Relaxed structures: NbWS3Se

In NbWS3Se, one Nb atom in 4 was replaced by V, Cr or Bi. All runs used one cell of 24 atoms, in which the atoms and the lattice relaxed.

V substituting for Nb in NbWS3Se (P3m1), 1 in 4, spin-polarized, relaxed in PBE+D3(BJ):
{"group": "P3m1", "cell": {"a": 6.469, "c": 12.204}, "sites": [["Nb", "3d", 0, 0.5, 0.2597], ["S", "1a", 0, 0, 0.6196], ["S", "1a", 0, 0, 0.8727], ["S", "1c", "2/3", "1/3", 0.3877], ["S", "3d", 0.0002, 0.5001, 0.873], ["S", "3d", 0.1613, 0.3225, 0.3837], ["S", "3d", 0.5, 0.0001, 0.6196], ["Se", "1c", "2/3", "1/3", 0.1144], ["Se", "3d", 0.1624, 0.3247, 0.1175], ["V", "1a", 0, 0, 0.2599], ["W", "1c", "2/3", "1/3", 0.7463], ["W", "3d", 0.1667, 0.3333, 0.7462]]}

Cr substituting for Nb in NbWS3Se (P3m1), 1 in 4, spin-polarized, relaxed in PBE+D3(BJ):
{"group": "P3m1", "cell": {"a": 6.451, "c": 12.211}, "sites": [["Cr", "1a", 0, 0, 0.2589], ["Nb", "3d", 0.5005, 0.0011, 0.2599], ["S", "1a", 0, 0, 0.6195], ["S", "1a", 0, 0, 0.8729], ["S", "1c", "2/3", "1/3", 0.3884], ["S", "3d", 0.0003, 0.5002, 0.8733], ["S", "3d", 0.1594, 0.3189, 0.3826], ["S", "3d", 0.5001, 0.0002, 0.6195], ["Se", "1c", "2/3", "1/3", 0.114], ["Se", "3d", 0.1609, 0.3218, 0.1183], ["W", "1c", "2/3", "1/3", 0.7465], ["W", "3d", 0.1666, 0.3333, 0.7462]]}

Bi substituting for Nb in NbWS3Se (P3m1), 1 in 4, relaxed in PBE+D3(BJ):
{"group": "P3m1", "cell": {"a": 6.601, "c": 12.315}, "sites": [["Bi", "1a", 0, 0, 0.2604], ["Nb", "3d", 0.0105, 0.5053, 0.2601], ["S", "1a", 0, 0, 0.622], ["S", "1a", 0, 0, 0.8699], ["S", "1c", "2/3", "1/3", 0.3827], ["S", "3d", 0.1815, 0.363, 0.3939], ["S", "3d", 0.5001, 0.0003, 0.6222], ["S", "3d", 0.5003, 0.0005, 0.8697], ["Se", "1c", "2/3", "1/3", 0.1215], ["Se", "3d", 0.1815, 0.3631, 0.1075], ["W", "1c", "2/3", "1/3", 0.7458], ["W", "3d", 0.1666, 0.3333, 0.7459]]}
